Lu2Br5 (P21/m)

Lu2Br5 was modelled from La2Br5 (P21/m) by replacing La by Lu.

How was it computed?
Our DFT code relaxed the cell in r2SCAN, with our DFT code's soft PAW datasets, plane waves to 500 eV, Gaussian smearing of 0.1 eV. A copy was also relaxed with the hybrid HSE06 (our DFT code) and PBEsol (our DFT code).

Computing times, on virtual CPUs of a shared AMD EPYC server
Method | k-points | One run
r2SCAN (our DFT code) | 4×8×2 | 58 s on 2 CPUs
PBEsol (our DFT code) | 4×8×2 | 64 s on 1 CPU
r2SCAN+SOC (our DFT code) | 4×8×2 | 2.1 min on 4 CPUs
HSE06 (our DFT code) | 4×8×2 | 94 s on 8 CPUs
One run is the wall time to compute the 14-atom cell from scratch, at fixed geometry with those k-points, plus any analysis of its bands, orbitals and charges, which differs between methods.

The formation energy's elemental references include the Br2 molecule. HSE06 tends to make a metal's bands too wide and its moments too large, so a GGA is often nearer to measurement. The density of states is a broadened average over interpolated bands, and can be 20% or more from the value at the Fermi level itself.

Where are the atoms?
Monoclinic, P21/m (No. 11), with a = 8.209 Å, b = 3.818 Å, c = 13.263 Å, β = 93.2°
Br 2e (0.133, 1/4, 0.4261), 2e (0.683, 3/4, 0.0165), 2e (0.653, 1/4, 0.3758), 2e (0.367, 3/4, 0.2155), 2e (0.937, 1/4, 0.1940)
Lu 2e (0.102, 1/4, 0.6503), 2e (0.587, 1/4, 0.1581)

What does the calculation predict?
Property | r2SCAN | HSE06 | PBEsol
Formation energy (eV/atom) | −2.009 | −1.886 | −1.838
Volume per atom (Å³) | 29.65 | 32.04 | 28.52
Bulk modulus (GPa) | 17 | n/a | 15
Density of states within 0.4 eV of E_F (states/eV per atom) | 0.36 | 0.34 | 0.36
Shear modulus (GPa) | 11 | n/a | 11
Debye temperature from elasticity (K) | 143 | n/a | 140

It has no band gap in r2SCAN, and the states at the Fermi level are mainly Lu d. It has none in HSE06 either. Local-orbital optB88-vdW in the program CP2K has no result, as its relaxation didn't settle in 14 steps.

What is known of its stability?
At 0 K, PBEsol finds no imaginary vibration at the zone centre, though the machine-learned potential PET-OMat-S finds almost no stiffness against one strain.